Hexagonal VAuGa from first principles

VAuGa was derived from VIrGa (P-62m) by replacing Ir by Au.

How was it computed?
Our DFT code relaxed the cell in r2SCAN, with our DFT code's soft PAW datasets, plane waves to 500 eV, Gaussian smearing of 0.1 eV. A copy was also relaxed with the hybrid HSE06 (our DFT code) and PBEsol (our DFT code).

Computing times, on virtual CPUs of a shared AMD EPYC server
Method | k-points | One run
r2SCAN (our DFT code) | 5×5×11 | 1.9 min on 1 CPU
r2SCAN (VASP) | 5×5×11 | not given
PBEsol (our DFT code) | 5×5×11 | 58 s on 1 CPU
LAK (VASP) | 5×5×11 | not given
HSE06 (our DFT code) | 5×5×10 | 88 s on 12 CPUs
PBEsol+DMFT (w2dynamics) | 12×6×6 | not given
One run is the wall time to compute the 9-atom cell from scratch, at fixed geometry with those k-points, plus any analysis of its bands, orbitals and charges, which differs between methods. DMFT's k-points and times are for primitive cells, which can have fewer atoms, and one run covers its bands and all the iterations of its loop.

A machine-learned potential finds that this structure, once disturbed, distorts and gains at least 12 meV per atom. r2SCAN tends to overstate a metal's moments. HSE06 tends to make a metal's bands too wide and its moments too large, so a GGA is often nearer to measurement. Bulk VAuGa was computed with parallel spins. At its relaxed geometry under PBEsol, the lower of two antiparallel starts ends about 90 meV per magnetic atom lower, so the moment, gap and stability given are not the ground state's. That test may not hold for r2SCAN, which finds much larger moments.

Where are the atoms?
{"space_group": "P-62m (No. 189)", "abc_angstrom": [7.379, 7.379, 3.096], "angles": [90, 90, 120], "sites": [["V", "3f", 0, 0.3687, 0], ["Ga", "3g", 0, 0.7037, 0.5], ["Au", "1a", 0, 0, 0], ["Au", "2d", 0.3333, 0.6667, 0.5]]}

What does the calculation predict?
Property | r2SCAN | HSE06 | PBEsol
Formation energy (eV/atom) | −0.135 | −0.309 | −0.028
Spin moment per atom (μB) | 0.82 | 0.88 | 0.53
Volume per atom (Å³) | 16.22 | 16.79 | 15.35
Bulk modulus (GPa) | n/a | n/a | 142

It has no band gap in r2SCAN, and the states at the Fermi level are mainly V d. It has none in HSE06 either. Dynamical mean-field theory (PBEsol+DMFT in w2dynamics; U = 4.9 eV and J = 0.64 eV on V d) describes the paramagnet at 600 K. Such results depend on U and J. The paramagnet is a bad metal, in which d electrons of V scatter too strongly to form quasiparticles, so it has no mass enhancement. It has unscreened d moments of up to 2.7 μB.

What is known of its stability?
At 0 K, PBEsol finds no imaginary vibration at the zone centre, though the machine-learned potential MACE-MPA-0 finds it unstable, with imaginary vibration in a supercell of 36 atoms (down to 36i cm⁻¹).